Crystal record: La2Cu2GeSn (P-6m2)

The starting structure is a calculated one from the Open Quantum Materials Database.

How was it computed?
r2SCAN: meta-GGA DFT (our DFT code), gave the structure
PBEsol: plane-wave DFT (our DFT code), relaxed for itself

Computing times, on virtual CPUs of a shared AMD EPYC server
Method | k-points | One run
r2SCAN (our DFT code) | 11×11×5 | 65 s on 1 CPU
PBEsol (our DFT code) | 11×11×5 | 34 s on 1 CPU
r2SCAN (our DFT code, second run) | 11×11×5 | 37 s on 1 CPU
HSE06 (our DFT code) | 9×9×4 | 56 s on 6 CPUs
HSEsol (our DFT code) | 9×9×4 | 63 s on 6 CPUs
One run is the wall time to compute the 6-atom cell from scratch, at fixed geometry with those k-points, plus any analysis of its bands, orbitals and charges, which differs between methods.

The plasma energy is the unscreened one, from the bands' slopes on the Fermi surface, which was sampled on a fine grid of its own, and not on the k-mesh. It is not the plasmon's energy, which is shifted by transitions between bands. Among metals that have been measured, Drude fits to optical data mostly come within 10% of such values for simple and noble metals. They are up to about 40% lower for transition metals and their compounds, and lower still for strongly correlated ones. The mean over directions is a root mean square, and can be far from the value in any one direction: here the values in the basal plane and along c differ by a factor of up to 2.9. The product ρλ of resistivity and mean free path follows from the Fermi surface alone, which was sampled on a fine grid of its own, and not on the k-mesh. It assumes one mean free path λ for all electrons, and gives neither ρ nor λ by itself. The smaller it is, the less resistivity a thin film's or wire's surfaces add. As a guide to real films it is rough: among metals that have been measured, fits to resistivity against thickness match it for some, and are larger for most, at times tenfold. The mean over directions is a harmonic one, and can be far from the value in any one direction: here the values in the basal plane and along c differ by a factor of up to 4.5.

What does the calculation predict?
Formation energy (eV/atom): r2SCAN gives −0.690, PBEsol gives −0.619
Volume per atom (Å³): r2SCAN gives 23.65, PBEsol gives 22.70
Drude plasma energy (mean over directions), in eV: r2SCAN gives 2.02, PBEsol gives 2.28
Resistivity times mean free path, ρλ (mean over directions), in 10⁻¹⁶ Ω m²: r2SCAN gives 58.4, PBEsol gives 44.1

It has no band gap in r2SCAN. It has none in HSE06 or HSEsol either. LDA in the program GPAW has no result, as it didn't converge within the allowed steps.

What is known of its stability?
At 0 K, the machine-learned potential PET-OMat-S finds it unstable, with imaginary vibration at the zone centre (down to 30i cm⁻¹).

Where are the atoms?
data_La2Cu2GeSn
_symmetry_space_group_name_H-M 'P-6m2'
_symmetry_Int_Tables_number 187
_cell_length_a 4.435
_cell_length_b 4.435
_cell_length_c 8.33
_cell_angle_alpha 90
_cell_angle_beta 90
_cell_angle_gamma 120
loop_
_atom_site_label
_atom_site_fract_x
_atom_site_fract_y
_atom_site_fract_z
Cu1 0.3333 0.6667 0
Cu2 0.6667 0.3333 0.5
Ge1 0.6667 0.3333 0
Sn1 0.3333 0.6667 0.5
La1 0 0 0.2396